Relaxed structures: Bi2Te3

Biaxial strain was applied to Bi2Te3 in the (0001) plane. Positive strain is tensile. The atoms and the rest of the lattice relaxed, so that the only stress is the imposed one.

Bi2Te3 (R-3m), -1.2% biaxial strain in the (0001) plane, relaxed in PBE+D3(BJ):
{"group": "R-3m", "cell": {"a": 4.335, "c": 30.661}, "sites": [["Bi", "6c", 0, 0, 0.4], ["Te", "3a", 0, 0, 0], ["Te", "6c", 0, 0, 0.2093]]}

Bi2Te3 (R-3m), +1.2% biaxial strain in the (0001) plane, relaxed in PBE+D3(BJ):
{"group": "R-3m", "cell": {"a": 4.44, "c": 29.875}, "sites": [["Bi", "6c", 0, 0, 0.4003], ["Te", "3a", 0, 0, 0], ["Te", "6c", 0, 0, 0.2093]]}

Bi2Te3 (R-3m), +2.4% biaxial strain in the (0001) plane, relaxed in PBE+D3(BJ):
{"group": "R-3m", "cell": {"a": 4.493, "c": 29.469}, "sites": [["Bi", "6c", 0, 0, 0.4005], ["Te", "3a", 0, 0, 0], ["Te", "6c", 0, 0, 0.2092]]}

Bi2Te3 (R-3m), +2.4% biaxial strain in the (0001) plane, other dimensions held, relaxed in PBE+D3(BJ):
{"group": "R-3m", "cell": {"a": 4.493, "c": 30.263}, "sites": [["Bi", "6c", 0, 0, 0.3996], ["Te", "3a", 0, 0, 0], ["Te", "6c", 0, 0, 0.2111]]}
